Relaxed structures from a DFT study of interstitial Si in Ga2O3 (R-3c)

They can include metastable forms and reference structures, such as a clean host or a free molecule. Learned potentials proposed many of the starting structures, and made any amorphous part.

A periodic cell (Ga32O48Si, charge +1, net moment 1 μB), relaxed in HSE06:
81
Lattice="-4.9855 -8.6352 0 -9.971 0 0 -4.9855 -2.8784 -8.9624" pbc="T T T"
Ga -7.479 -4.32 -8.784
Ga -14.993 -8.656 -8.646
Ga -9.937 -8.659 -8.648
Ga -12.461 -4.279 -8.645
O -13.976 -10.063 -7.894
O -11.741 -8.651 -7.905
O -14.091 -7.093 -7.903
O -9.229 -7.073 -7.892
O -11.563 -5.841 -7.904
O -14.187 -4.455 -7.892
O -8.975 -10.077 -7.844
O -16.701 -8.778 -7.842
O -6.508 -5.73 -7.829
O -9.181 -4.453 -7.825
O -6.745 -2.772 -7.825
O -11.717 -2.734 -7.839
Ga -7.495 -7.235 -7.079
Ga -4.946 -2.876 -7.079
Ga -9.994 -2.848 -7.078
Ga -12.464 -7.198 -6.778
Ga -12.48 -10.007 -6.468
Ga -14.888 -5.78 -6.469
Ga -10.023 -5.808 -6.467
Ga -17.449 -10.077 -6.4
O -8.287 -6.056 -5.758
Ga -7.479 -4.32 -5.832
O -5.573 -4.157 -5.762
O -8.573 -2.75 -5.755
O -15.734 -10.179 -5.597
O -10.756 -10.202 -5.625
O -13.226 -8.504 -5.554
O -8.249 -8.542 -5.596
O -15.915 -7.174 -5.623
O -10.954 -7.205 -5.55
O -13.212 -5.889 -5.553
O -10.719 -4.222 -5.624
O -13.411 -2.875 -5.594
Ga -9.976 -8.662 -4.772
Ga -14.975 -8.621 -4.772
Ga -12.441 -4.312 -4.772
Ga -7.497 -7.224 -4.243
Ga -4.953 -2.882 -4.244
Ga -9.985 -2.849 -4.242
Ga -12.463 -7.197 -4.043
Si -7.479 -4.319 -3.651
O -6.495 -8.623 -3.383
O -9.21 -7.295 -3.36
O -4.033 -4.33 -3.364
O -11.696 -3.017 -3.38
O -9.194 -1.327 -3.359
O -4.245 -1.313 -3.38
O -11.485 -8.66 -3.33
O -14.218 -7.314 -3.327
O -11.688 -5.616 -3.327
O -6.765 -5.732 -3.194
O -9.06 -4.23 -3.193
O -6.612 -2.991 -3.198
Ga -2.493 -1.44 -2.625
Ga -9.959 -5.76 -2.474
Ga -4.989 -5.748 -2.476
Ga -7.486 -1.449 -2.474
Ga -14.953 -8.621 -1.955
Ga -9.988 -8.643 -1.955
Ga -12.451 -4.331 -1.956
O -8.244 -8.792 -1.164
O -3.226 -2.752 -1.164
O -10.964 -1.421 -1.159
O -13.218 -8.767 -1.122
O -10.731 -7.072 -1.123
O -5.74 -7.09 -1.065
O -13.441 -5.76 -1.121
O -8.47 -5.783 -1.06
O -10.742 -4.444 -1.066
O -5.716 -4.449 -1.064
O -8.249 -2.733 -1.062
O -5.952 -1.429 -1.063
Ga -7.477 -4.322 -0.493
Ga -7.498 -7.271 -0.328
Ga -12.464 -7.199 -0.311
Ga -4.916 -2.862 -0.328
Ga -10.022 -2.829 -0.327

A periodic cell (Ga32O48Si, charge +1, net moment 1 μB), relaxed in HSE06:
81
Lattice="-4.9855 -8.6352 0 -9.971 0 0 -4.9855 -2.8784 -8.9624" pbc="T T T"
Ga -12.497 -4.32 -8.685
Ga -14.927 -8.643 -8.604
Ga -10.004 -8.635 -8.645
Ga -7.499 -4.33 -8.623
O -13.984 -10.089 -7.869
O -9.012 -10.094 -7.87
O -16.674 -8.793 -7.884
O -14.23 -7.052 -7.86
O -14.22 -4.459 -7.884
O -6.728 -2.763 -7.86
O -11.73 -8.774 -7.848
O -9.252 -7.042 -7.791
O -11.547 -5.765 -7.841
O -6.549 -5.778 -7.788
O -9.255 -4.451 -7.818
O -11.734 -2.763 -7.848
Ga -7.501 -7.269 -7.066
Ga -12.518 -7.226 -7.03
Ga -9.977 -2.859 -7.047
Ga -4.984 -2.888 -7.047
Ga -12.434 -10.058 -6.481
Ga -14.964 -5.766 -6.453
Ga -10.162 -5.73 -6.475
Ga -17.434 -10.12 -6.44
O -8.193 -8.539 -5.741
O -8.449 -2.821 -5.685
O -15.703 -10.198 -5.621
O -10.706 -10.204 -5.629
O -13.223 -8.534 -5.628
O -15.858 -7.256 -5.623
O -11.036 -7.303 -5.627
O -13.246 -5.896 -5.63
O -5.662 -4.172 -5.646
O -10.841 -4.086 -5.614
O -13.446 -2.866 -5.588
O -8.039 -5.783 -5.4
Ga -9.884 -8.652 -4.863
Ga -14.881 -8.708 -4.785
Ga -7.314 -4.062 -4.843
Ga -12.548 -4.332 -4.744
Ga -12.495 -7.245 -4.21
Ga -7.1 -7.205 -4.172
Si -9.307 -5.79 -4.18
Ga -10.023 -2.843 -4.232
Ga -4.931 -2.789 -4.184
O -8.881 -7.355 -3.639
O -8.789 -4.233 -3.577
O -6.406 -8.718 -3.351
O -14.215 -7.369 -3.357
O -6.639 -2.94 -3.385
O -9.181 -1.351 -3.385
O -4.193 -1.246 -3.362
O -11.417 -8.609 -3.346
O -12.122 -5.631 -3.289
O -6.625 -5.617 -3.263
O -4.089 -4.222 -3.312
O -11.712 -3.007 -3.325
Ga -7.471 -1.452 -2.559
Ga -4.922 -5.769 -2.502
Ga -2.478 -1.419 -2.516
Ga -10.475 -5.782 -2.315
Ga -14.956 -8.652 -1.924
Ga -10.004 -8.715 -1.919
Ga -7.468 -4.392 -1.904
Ga -12.623 -4.225 -1.914
O -8.264 -8.748 -1.154
O -8.263 -2.801 -1.177
O -13.226 -8.793 -1.137
O -10.784 -7.161 -1.09
O -5.75 -7.098 -1.107
O -13.494 -5.737 -1.063
O -8.494 -5.747 -1.06
O -10.874 -4.422 -1.066
O -5.757 -4.445 -1.057
O -3.306 -2.691 -1.077
O -10.975 -1.453 -1.101
O -6 -1.47 -1.102
Ga -12.524 -7.219 -0.266
Ga -7.496 -7.197 -0.339
Ga -9.98 -2.883 -0.321
Ga -5.023 -2.886 -0.276

A periodic cell (Ga32O48Si, charge +4), relaxed in DD-RSH-CAM:
81
Lattice="-4.9855 -8.6352 0 -9.971 0 0 -4.9855 -2.8784 -8.9624" pbc="T T T"
Ga -9.967 -8.66 -8.683
Ga -12.485 -4.309 -8.682
Ga -7.459 -4.304 -8.683
Ga -14.955 -8.636 -8.435
O -9.143 -7.078 -7.944
O -11.528 -5.814 -7.945
O -9.24 -4.379 -7.943
O -8.971 -10.075 -7.847
O -13.927 -10.045 -7.793
O -16.689 -8.821 -7.792
O -11.666 -8.716 -7.784
O -14.25 -7.04 -7.792
O -6.557 -5.747 -7.786
O -14.207 -4.463 -7.846
O -11.686 -2.806 -7.785
O -6.731 -2.732 -7.846
Ga -7.455 -7.257 -7.052
Ga -12.527 -7.185 -7.052
Ga -9.928 -2.829 -7.052
Ga -4.984 -2.879 -7.048
Ga -9.971 -5.758 -6.896
Ga -17.452 -10.094 -6.413
Ga -12.445 -10.071 -6.413
Ga -14.969 -5.746 -6.413
O -15.703 -10.257 -5.591
O -10.726 -10.222 -5.602
O -13.182 -8.478 -5.592
O -8.222 -8.469 -5.583
O -15.984 -7.179 -5.592
O -13.19 -5.918 -5.583
O -5.727 -4.184 -5.601
O -13.456 -2.872 -5.6
O -8.498 -2.889 -5.582
O -10.693 -7.024 -5.499
O -8.512 -5.752 -5.5
O -10.704 -4.502 -5.5
Ga -9.952 -8.708 -4.802
Ga -14.956 -8.636 -4.763
Ga -12.533 -4.301 -4.801
Ga -7.425 -4.267 -4.802
Si -9.97 -5.757 -4.481
Ga -12.515 -7.249 -4.16
Ga -7.407 -7.216 -4.161
Ga -4.984 -2.879 -4.198
Ga -9.988 -2.808 -4.158
O -9.235 -7.012 -3.462
O -11.427 -5.763 -3.461
O -9.246 -4.491 -3.463
O -11.442 -8.627 -3.38
O -6.484 -8.644 -3.361
O -14.212 -7.332 -3.36
O -6.75 -5.598 -3.379
O -3.956 -4.336 -3.37
O -11.718 -3.046 -3.379
O -6.758 -3.038 -3.37
O -9.214 -1.294 -3.36
O -4.237 -1.259 -3.369
Ga -4.971 -5.77 -2.548
Ga -7.495 -1.446 -2.549
Ga -2.488 -1.422 -2.548
Ga -9.971 -5.76 -2.066
Ga -10.012 -8.688 -1.908
Ga -14.956 -8.637 -1.913
Ga -12.485 -4.259 -1.909
Ga -7.415 -4.332 -1.91
O -8.254 -8.711 -1.176
O -13.384 -5.77 -1.175
O -5.691 -4.477 -1.169
O -8.275 -2.801 -1.178
O -3.251 -2.695 -1.169
O -6.014 -1.472 -1.168
O -13.209 -8.784 -1.115
O -5.733 -7.054 -1.115
O -10.97 -1.441 -1.114
O -10.701 -7.138 -1.018
O -8.413 -5.704 -1.016
O -10.798 -4.439 -1.018
Ga -4.986 -2.882 -0.526
Ga -12.482 -7.212 -0.278
Ga -7.456 -7.208 -0.278
Ga -9.973 -2.857 -0.279

A periodic cell (Ga32O48Si, charge +3, net moment 1 μB), relaxed in DD-RSH-CAM:
81
Lattice="-4.9855 -8.6352 0 -9.971 0 0 -4.9855 -2.8784 -8.9624" pbc="T T T"
Ga -7.477 -4.32 -8.907
Ga -14.996 -8.66 -8.643
Ga -9.933 -8.659 -8.644
Ga -12.463 -4.275 -8.641
O -13.959 -10.068 -7.855
O -11.75 -8.656 -7.91
O -14.089 -7.083 -7.908
O -9.232 -7.056 -7.854
O -11.55 -5.846 -7.906
O -14.2 -4.467 -7.853
O -8.979 -10.081 -7.839
O -16.703 -8.77 -7.837
O -6.581 -5.66 -7.75
O -6.765 -2.868 -7.752
O -11.708 -2.737 -7.837
O -9.08 -4.422 -7.744
Ga -7.498 -7.243 -7.034
Ga -4.937 -2.874 -7.035
Ga -10 -2.84 -7.033
Ga -12.464 -7.198 -6.772
Ga -17.45 -10.077 -6.414
Ga -12.49 -10.008 -6.421
Ga -14.885 -5.771 -6.421
Ga -10.02 -5.817 -6.421
Ga -7.483 -4.321 -6.249
O -8.272 -5.965 -5.684
O -5.662 -4.186 -5.687
O -8.505 -2.811 -5.683
O -15.718 -10.195 -5.601
O -10.747 -10.19 -5.643
O -8.243 -8.521 -5.601
O -15.913 -7.188 -5.641
O -10.733 -4.218 -5.643
O -13.432 -2.882 -5.601
O -13.226 -8.498 -5.549
O -10.96 -7.209 -5.546
O -13.208 -5.892 -5.548
Ga -9.977 -8.658 -4.76
Ga -14.971 -8.622 -4.76
Ga -12.444 -4.315 -4.76
Ga -7.499 -7.231 -4.24
Ga -4.946 -2.88 -4.241
Ga -9.991 -2.845 -4.239
Ga -12.464 -7.197 -4.032
Si -7.478 -4.318 -3.761
O -6.492 -8.624 -3.39
O -9.206 -7.303 -3.352
O -4.029 -4.322 -3.354
O -11.7 -3.018 -3.389
O -9.201 -1.328 -3.352
O -4.243 -1.311 -3.389
O -11.484 -8.664 -3.316
O -14.222 -7.312 -3.315
O -6.735 -5.687 -3.317
O -11.685 -5.615 -3.315
O -9.035 -4.277 -3.317
O -6.664 -2.99 -3.318
Ga -2.493 -1.44 -2.667
Ga -9.949 -5.763 -2.47
Ga -4.992 -5.737 -2.471
Ga -7.494 -1.458 -2.469
Ga -14.949 -8.615 -1.953
Ga -9.996 -8.643 -1.952
Ga -12.447 -4.338 -1.953
O -8.24 -8.774 -1.165
O -3.243 -2.755 -1.164
O -10.953 -1.435 -1.163
O -13.217 -8.775 -1.108
O -10.725 -7.066 -1.108
O -5.768 -7.095 -1.058
O -13.451 -5.758 -1.108
O -8.475 -5.772 -1.051
O -5.725 -4.46 -1.053
O -10.734 -4.417 -1.059
O -8.234 -2.736 -1.051
O -5.932 -1.452 -1.056
Ga -7.478 -4.323 -0.496
Ga -7.518 -7.253 -0.307
Ga -12.464 -7.199 -0.303
Ga -4.922 -2.891 -0.309
Ga -9.995 -2.821 -0.307

A periodic cell (Ga32O48Si, charge +2), relaxed in DD-RSH-CAM:
81
Lattice="-4.9855 -8.6352 0 -9.971 0 0 -4.9855 -2.8784 -8.9624" pbc="T T T"
Ga -7.478 -4.32 -8.807
Ga -14.995 -8.656 -8.654
Ga -9.936 -8.66 -8.655
Ga -12.459 -4.278 -8.653
O -13.976 -10.059 -7.894
O -11.748 -8.643 -7.905
O -14.077 -7.091 -7.905
O -9.229 -7.076 -7.894
O -11.562 -5.852 -7.903
O -14.184 -4.456 -7.893
O -8.977 -10.077 -7.843
O -16.701 -8.776 -7.842
O -6.51 -5.718 -7.83
O -9.167 -4.456 -7.824
O -6.752 -2.779 -7.83
O -11.714 -2.736 -7.841
Ga -7.495 -7.234 -7.076
Ga -4.947 -2.876 -7.078
Ga -9.993 -2.847 -7.076
Ga -12.464 -7.198 -6.763
Ga -12.489 -10.009 -6.472
Ga -14.885 -5.772 -6.472
Ga -10.019 -5.815 -6.47
Ga -17.45 -10.077 -6.401
O -8.28 -6.043 -5.775
Ga -7.481 -4.321 -5.83
O -5.591 -4.155 -5.782
O -8.568 -2.765 -5.776
O -15.732 -10.185 -5.596
O -10.762 -10.196 -5.632
O -13.226 -8.505 -5.557
O -8.245 -8.538 -5.596
O -15.91 -7.173 -5.632
O -10.954 -7.206 -5.554
O -13.213 -5.889 -5.555
O -10.721 -4.228 -5.631
O -13.417 -2.875 -5.595
Ga -9.974 -8.66 -4.767
Ga -14.975 -8.623 -4.767
Ga -12.444 -4.311 -4.766
Ga -7.496 -7.222 -4.248
Ga -9.985 -2.853 -4.248
Ga -4.956 -2.882 -4.249
Ga -12.464 -7.197 -4.042
Si -7.478 -4.318 -3.636
O -6.492 -8.625 -3.386
O -9.208 -7.292 -3.36
O -4.037 -4.329 -3.362
O -11.7 -3.017 -3.385
O -9.191 -1.332 -3.36
O -4.243 -1.311 -3.385
O -11.483 -8.657 -3.324
O -14.217 -7.317 -3.323
O -11.692 -5.616 -3.323
O -6.759 -5.729 -3.198
O -9.059 -4.235 -3.197
O -6.616 -2.99 -3.199
Ga -2.494 -1.44 -2.628
Ga -9.959 -5.758 -2.466
Ga -4.991 -5.748 -2.467
Ga -7.485 -1.452 -2.466
Ga -14.953 -8.621 -1.962
Ga -9.988 -8.643 -1.961
Ga -12.451 -4.331 -1.961
O -8.245 -8.79 -1.164
O -3.227 -2.752 -1.163
O -10.965 -1.423 -1.162
O -13.217 -8.768 -1.123
O -10.731 -7.069 -1.123
O -5.744 -7.094 -1.058
O -13.445 -5.761 -1.123
O -10.745 -4.437 -1.059
O -5.945 -1.432 -1.056
O -8.47 -5.774 -1.039
O -5.726 -4.453 -1.04
O -8.24 -2.739 -1.038
Ga -7.479 -4.323 -0.471
Ga -7.505 -7.27 -0.326
Ga -12.465 -7.199 -0.306
Ga -4.912 -2.87 -0.324
Ga -10.017 -2.823 -0.326

A periodic cell (Ga32O48Si, charge +1, net moment 1 μB), relaxed in DD-RSH-CAM:
81
Lattice="-4.9855 -8.6352 0 -9.971 0 0 -4.9855 -2.8784 -8.9624" pbc="T T T"
Ga -10.004 -8.639 -8.65
Ga -12.497 -4.321 -8.689
Ga -14.917 -8.645 -8.62
Ga -7.5 -4.334 -8.63
O -13.981 -10.087 -7.867
O -9.009 -10.1 -7.874
O -16.666 -8.8 -7.892
O -14.232 -7.052 -7.859
O -14.222 -4.459 -7.885
O -6.73 -2.764 -7.862
O -11.724 -8.772 -7.835
O -9.249 -7.041 -7.795
O -11.544 -5.764 -7.841
O -6.551 -5.783 -7.787
O -9.256 -4.451 -7.815
O -11.73 -2.766 -7.843
Ga -7.496 -7.286 -7.074
Ga -12.518 -7.218 -7.024
Ga -9.969 -2.857 -7.038
Ga -4.985 -2.889 -7.04
Ga -12.431 -10.05 -6.486
Ga -14.969 -5.765 -6.462
Ga -10.155 -5.73 -6.482
Ga -17.431 -10.129 -6.449
O -8.194 -8.549 -5.762
O -8.446 -2.811 -5.689
O -15.702 -10.201 -5.62
O -10.703 -10.203 -5.63
O -13.224 -8.527 -5.625
O -15.863 -7.254 -5.618
O -11.031 -7.292 -5.623
O -13.251 -5.896 -5.635
O -5.668 -4.171 -5.649
O -10.834 -4.095 -5.603
O -13.448 -2.87 -5.588
O -8.044 -5.769 -5.386
Ga -9.874 -8.65 -4.865
Ga -14.883 -8.708 -4.779
Ga -7.321 -4.05 -4.845
Ga -12.552 -4.334 -4.743
Ga -12.5 -7.249 -4.218
Ga -7.095 -7.196 -4.173
Si -9.286 -5.787 -4.157
Ga -10.028 -2.84 -4.234
Ga -4.932 -2.789 -4.189
O -8.875 -7.362 -3.666
O -8.786 -4.223 -3.581
O -6.406 -8.712 -3.35
O -14.219 -7.368 -3.356
O -6.639 -2.935 -3.396
O -9.183 -1.348 -3.388
O -4.194 -1.246 -3.365
O -11.42 -8.608 -3.344
O -12.129 -5.632 -3.296
O -4.091 -4.22 -3.312
O -11.717 -3.004 -3.324
O -6.624 -5.624 -3.249
Ga -7.473 -1.455 -2.553
Ga -4.921 -5.767 -2.493
Ga -2.48 -1.411 -2.512
Ga -10.512 -5.786 -2.312
Ga -10.009 -8.721 -1.924
Ga -14.956 -8.65 -1.931
Ga -7.469 -4.399 -1.9
Ga -12.629 -4.219 -1.92
O -8.267 -8.749 -1.155
O -8.261 -2.803 -1.176
O -13.226 -8.796 -1.136
O -10.788 -7.163 -1.092
O -5.748 -7.099 -1.102
O -13.494 -5.735 -1.065
O -10.878 -4.422 -1.068
O -5.756 -4.445 -1.054
O -3.307 -2.69 -1.075
O -10.975 -1.454 -1.103
O -6.002 -1.473 -1.101
O -8.477 -5.747 -1.037
Ga -12.523 -7.221 -0.259
Ga -7.492 -7.205 -0.325
Ga -9.98 -2.884 -0.317
Ga -5.024 -2.887 -0.268

A periodic cell (Ga32O48Si), relaxed in DD-RSH-CAM:
81
Lattice="-4.9855 -8.6352 0 -9.971 0 0 -4.9855 -2.8784 -8.9624" pbc="T T T"
Ga -7.478 -4.319 -8.757
Ga -9.951 -8.651 -8.62
Ga -14.978 -8.647 -8.621
Ga -12.461 -4.295 -8.621
O -14.003 -10.076 -7.842
O -8.97 -10.076 -7.841
O -16.702 -8.781 -7.842
O -11.729 -8.74 -7.838
O -14.169 -7.06 -7.839
O -9.202 -7.091 -7.842
O -11.492 -5.79 -7.84
O -6.507 -5.728 -7.846
O -9.181 -4.454 -7.844
O -14.185 -4.423 -7.841
O -6.745 -2.773 -7.844
O -11.717 -2.732 -7.841
Ga -7.476 -7.222 -7.063
Ga -9.992 -2.869 -7.062
Ga -4.966 -2.866 -7.063
Ga -12.463 -7.198 -6.927
Ga -12.474 -10.014 -6.451
Ga -14.896 -5.782 -6.451
Ga -10.021 -5.799 -6.45
Ga -17.449 -10.077 -6.409
O -8.269 -6.015 -5.765
O -5.615 -4.159 -5.767
O -8.55 -2.788 -5.764
O -10.72 -10.175 -5.666
O -15.912 -7.219 -5.664
O -10.761 -4.203 -5.666
O -15.736 -10.192 -5.586
O -13.223 -8.495 -5.582
O -8.236 -8.537 -5.586
O -10.964 -7.208 -5.58
O -13.205 -5.896 -5.581
O -13.419 -2.867 -5.584
Ga -7.478 -4.321 -5.545
Ga -14.956 -8.635 -4.763
Ga -9.974 -8.638 -4.763
Ga -12.462 -4.322 -4.763
Ga -7.472 -7.245 -4.244
Ga -10.016 -2.862 -4.244
Ga -4.949 -2.85 -4.244
Ga -12.465 -7.197 -4.139
O -6.48 -8.663 -3.376
O -9.199 -7.297 -3.361
O -6.593 -5.862 -3.356
O -9.258 -4.321 -3.364
Si -7.48 -4.319 -3.36
O -4.039 -4.319 -3.362
O -11.738 -3.01 -3.374
O -6.591 -2.776 -3.364
O -9.2 -1.338 -3.36
O -4.216 -1.281 -3.375
O -11.466 -8.611 -3.347
O -14.187 -7.353 -3.346
O -11.74 -5.625 -3.346
Ga -2.493 -1.44 -2.582
Ga -10.016 -5.776 -2.477
Ga -4.949 -5.788 -2.477
Ga -7.472 -1.393 -2.477
Ga -14.96 -8.637 -1.958
Ga -9.971 -8.641 -1.958
Ga -12.462 -4.318 -1.958
Ga -7.478 -4.319 -1.178
O -8.237 -8.784 -1.14
O -13.221 -8.74 -1.135
O -10.752 -7.086 -1.136
O -5.736 -7.105 -1.054
O -13.42 -5.773 -1.136
O -10.758 -4.44 -1.057
O -3.235 -2.748 -1.14
O -10.964 -1.431 -1.139
O -5.941 -1.42 -1.055
O -8.549 -5.852 -0.955
O -5.616 -4.484 -0.955
O -8.27 -2.625 -0.956
Ga -7.488 -7.261 -0.27
Ga -12.464 -7.198 -0.312
Ga -4.926 -2.859 -0.269
Ga -10.021 -2.841 -0.27

A periodic cell (Ga32O48Si, charge +1, net moment 1 μB), relaxed in DD-RSH-CAM:
81
Lattice="-4.9855 -8.6352 0 -9.971 0 0 -4.9855 -2.8784 -8.9624" pbc="T T T"
Ga -7.478 -4.321 -8.797
Ga -14.993 -8.657 -8.653
Ga -9.936 -8.658 -8.655
Ga -12.462 -4.278 -8.652
O -13.977 -10.061 -7.893
O -11.745 -8.648 -7.905
O -14.087 -7.091 -7.902
O -9.231 -7.076 -7.892
O -11.564 -5.846 -7.904
O -14.184 -4.456 -7.891
O -8.978 -10.078 -7.844
O -16.7 -8.775 -7.842
O -6.508 -5.728 -7.832
O -9.179 -4.455 -7.828
O -6.747 -2.772 -7.828
O -11.715 -2.736 -7.84
Ga -7.497 -7.234 -7.075
Ga -4.946 -2.879 -7.075
Ga -9.992 -2.847 -7.074
Ga -12.464 -7.198 -6.768
Ga -12.484 -10.008 -6.471
Ga -14.887 -5.777 -6.471
Ga -10.02 -5.811 -6.47
Ga -17.449 -10.077 -6.405
O -8.284 -6.052 -5.769
Ga -7.479 -4.321 -5.842
O -5.578 -4.156 -5.773
O -8.572 -2.755 -5.767
O -15.735 -10.181 -5.595
O -10.756 -10.201 -5.624
O -13.227 -8.504 -5.555
O -8.247 -8.543 -5.594
O -15.914 -7.175 -5.622
O -10.954 -7.206 -5.551
O -13.212 -5.888 -5.554
O -10.72 -4.223 -5.623
O -13.412 -2.873 -5.592
Ga -9.975 -8.662 -4.766
Ga -14.975 -8.622 -4.766
Ga -12.442 -4.311 -4.766
Ga -7.497 -7.224 -4.248
Ga -4.953 -2.882 -4.249
Ga -9.985 -2.849 -4.247
Ga -12.463 -7.197 -4.046
Si -7.479 -4.318 -3.644
O -6.495 -8.624 -3.385
O -9.208 -7.292 -3.359
O -4.037 -4.33 -3.364
O -11.697 -3.016 -3.383
O -9.192 -1.33 -3.359
O -4.244 -1.312 -3.383
O -11.484 -8.658 -3.326
O -14.217 -7.315 -3.324
O -11.69 -5.616 -3.323
O -6.762 -5.727 -3.2
O -9.057 -4.235 -3.198
O -6.618 -2.99 -3.203
Ga -2.493 -1.44 -2.622
Ga -9.958 -5.758 -2.465
Ga -4.991 -5.748 -2.468
Ga -7.485 -1.451 -2.466
Ga -14.953 -8.621 -1.96
Ga -9.988 -8.642 -1.961
Ga -12.451 -4.331 -1.961
O -8.244 -8.791 -1.165
O -3.226 -2.751 -1.164
O -10.964 -1.421 -1.16
O -13.217 -8.766 -1.124
O -10.732 -7.071 -1.125
O -5.742 -7.09 -1.068
O -13.441 -5.761 -1.124
O -10.741 -4.442 -1.069
O -5.95 -1.431 -1.067
O -8.47 -5.78 -1.044
O -5.718 -4.451 -1.048
O -8.247 -2.734 -1.046
Ga -7.477 -4.322 -0.479
Ga -7.5 -7.272 -0.324
Ga -12.464 -7.198 -0.304
Ga -4.913 -2.864 -0.323
Ga -10.022 -2.827 -0.322
